Monoclinic GaTaO4 from first principles

GaTaO4 was modelled from InTaO4 (P2/c) by replacing In by Ga.

Method
We optimised the atoms and lattice with plane-wave PBEsol in VASP, keeping the symmetry. We then ran the hybrid HSE06@PBE (GPAW) and LAK (VASP) on the result. For comparison we relaxed it with the machine-learned potential MACE-MPA-0.

Computing times, on virtual CPUs of a shared Intel Xeon server
Method | k-points | One run
PBEsol (VASP) | 5×5×5 | not given
LAK (VASP) | 5×5×5 | not given
HSE06@PBE (GPAW) | 3×3×3 | 4.4 min on 2 CPUs
MACE-MPA-0 | n/a | under 1 s on 1 CPU
One run is the wall time to compute the 12-atom cell from scratch, at fixed geometry with those k-points, plus any analysis of its bands, orbitals and charges, which differs between methods.

Structure
The crystal is monoclinic (P2/c). Its primitive cell in extended XYZ format, in Å:
12
Lattice="4.5998 0 0.0707 0 5.5819 0 -0.034 0 4.9732" pbc="T T T"
O 1.231 2.155 2.111
O 3.352 2.155 0.447
O 3.335 3.427 2.933
O 1.214 3.427 4.597
O 1.035 4.95 2.1
O 3.548 4.95 0.457
O 3.531 0.632 2.943
O 1.018 0.632 4.587
Ga 2.291 3.693 1.279
Ga 2.274 1.889 3.765
Ta -0.008 0.994 1.243
Ta -0.025 4.588 3.73

Ta has 6 O at 1.91 to 2.11 Å; Ga has 6 O at 1.96 to 2.04 Å.

Properties
Property | Method and value
Band gap (eV) | PBEsol gives 3.46, HSE06@PBE gives 5.28, LAK gives 4.29
Formation energy (eV/atom) | PBEsol gives −2.530, MACE-MPA-0 gives −2.596
Volume per atom (Å³) | PBEsol gives 10.64, MACE-MPA-0 gives 10.99
Mean static permittivity | PBEsol gives 22.1
Bulk modulus (GPa) | PBEsol gives 212, MACE-MPA-0 gives 185
Harmonic-mean electron mass (m_e) | PBEsol gives 0.911, LAK gives 0.951

In PBEsol the gap is indirect; the valence edge is mainly O p.

Experiment
The measured band gap is 4.61 eV (Zhong et al., 2021), while HSE06@PBE gives 5.28 eV.

Stability
At 0 K, PBEsol finds no imaginary vibration at the zone centre.